Relaxed structures: LiMnF3

Biaxial strain was applied to LiMnF3 in the (11-20) plane. Positive strain is tensile. The atoms and the rest of the lattice relaxed, so that the only stress is the imposed one.

LiMnF3 (R-3), -0.5% biaxial strain in the (11-20) plane, spin-polarized, relaxed in r2SCAN (VASP):
10
Lattice="-4.0009 2.718 2.6129 -0.4432 5.4785 -0.0127 -4.0086 2.7296 -2.6365" pbc="T T T"
F -5.005 6.302 -1.908
F -2.294 5.525 -1.05
F -4.859 3.551 -0.861
Li -1.247 1.605 0.001
Mn -3.016 3.902 -0.01
Mn -5.437 7.024 -0.025
Li -7.206 9.322 -0.04
F -3.594 7.375 0.825
F -6.159 5.4 1.015
F -3.448 4.624 1.872

LiMnF3 (R-3), -0.5% biaxial strain in the (11-20) plane, spin-polarized, relaxed in PBEsol (Quantum ESPRESSO):
{"group": "P-1", "cell": {"a": 5.205, "b": 5.206, "c": 5.526, "alpha": 61.95, "beta": 62.16, "gamma": 60.48}, "sites": [["F", "2i", 0.0491, 0.7626, 0.7476], ["F", "2i", 0.2378, 0.5578, 0.2538], ["F", "2i", 0.4417, 0.0483, 0.7477], ["Li", "2i", 0.1455, 0.1472, 0.5618], ["Mn", "2i", 0.3553, 0.3565, 0.9317]]}

LiMnF3 (R-3), -1% biaxial strain in the (11-20) plane, spin-polarized, relaxed in r2SCAN (VASP):
{"group": "P-1", "cell": {"a": 5.198, "b": 5.2, "c": 5.469, "alpha": 62.18, "beta": 61.68, "gamma": 60.98}, "sites": [["F", "2i", 0.0455, 0.4418, 0.7465], ["F", "2i", 0.2333, 0.9532, 0.2533], ["F", "2i", 0.4428, 0.7655, 0.7439], ["Li", "2i", 0.1498, 0.1452, 0.5597], ["Mn", "2i", 0.3581, 0.3555, 0.9278]]}

LiMnF3 (R-3), -1% biaxial strain in the (11-20) plane, spin-polarized, relaxed in PBEsol (Quantum ESPRESSO):
{"group": "P-1", "cell": {"a": 5.193, "b": 5.195, "c": 5.498, "alpha": 61.9, "beta": 62.38, "gamma": 61.02}, "sites": [["F", "2i", 0.049, 0.7632, 0.7478], ["F", "2i", 0.2378, 0.5568, 0.2552], ["F", "2i", 0.4418, 0.0474, 0.7481], ["Li", "2i", 0.1447, 0.1483, 0.5621], ["Mn", "2i", 0.3547, 0.3572, 0.9304]]}

LiMnF3 (R-3), -1.5% biaxial strain in the (11-20) plane, spin-polarized, relaxed in r2SCAN (VASP):
10
Lattice="-3.9539 2.6839 2.6233 -0.4387 5.423 -0.0272 -3.9749 2.7081 -2.6802" pbc="T T T"
F -4.955 6.246 -1.958
F -2.27 5.474 -1.089
F -4.816 3.525 -0.891
Mn -5.382 6.941 -0.064
Li -7.137 9.227 -0.086
Li -1.231 1.588 0
Mn -2.986 3.874 -0.019
F -3.551 7.29 0.807
F -6.097 5.34 1.006
F -3.412 4.569 1.875

LiMnF3 (R-3), -1.5% biaxial strain in the (11-20) plane, spin-polarized, relaxed in PBEsol (Quantum ESPRESSO):
{"group": "P-1", "cell": {"a": 5.18, "b": 5.182, "c": 5.47, "alpha": 61.86, "beta": 62.58, "gamma": 61.53}, "sites": [["F", "2i", 0.0488, 0.7638, 0.7481], ["F", "2i", 0.2377, 0.556, 0.2564], ["F", "2i", 0.442, 0.0465, 0.7484], ["Li", "2i", 0.144, 0.1493, 0.5624], ["Mn", "2i", 0.3543, 0.3579, 0.9291]]}

LiMnF3 (R-3), -1.5% biaxial strain in the (11-20) plane, other dimensions held, spin-polarized, relaxed in r2SCAN (VASP):
{"group": "P-1", "cell": {"a": 5.167, "b": 5.167, "c": 5.442, "alpha": 61.9, "beta": 61.9, "gamma": 60.75}, "sites": [["F", "2i", 0.0442, 0.4416, 0.7456], ["F", "2i", 0.232, 0.9526, 0.2549], ["F", "2i", 0.441, 0.7683, 0.7437], ["Li", "2i", 0.1476, 0.1467, 0.5592], ["Mn", "2i", 0.358, 0.3562, 0.9268]]}

LiMnF3 (R-3), -1.5% biaxial strain in the (11-20) plane, other dimensions held, spin-polarized, relaxed in PBEsol (Quantum ESPRESSO):
{"group": "P-1", "cell": {"a": 5.16, "b": 5.16, "c": 5.472, "alpha": 62.1, "beta": 62.1, "gamma": 60.75}, "sites": [["F", "2i", 0.0461, 0.4417, 0.7467], ["F", "2i", 0.2348, 0.951, 0.2537], ["F", "2i", 0.4413, 0.7653, 0.7445], ["Li", "2i", 0.1478, 0.1468, 0.5594], ["Mn", "2i", 0.3577, 0.3555, 0.9286]]}
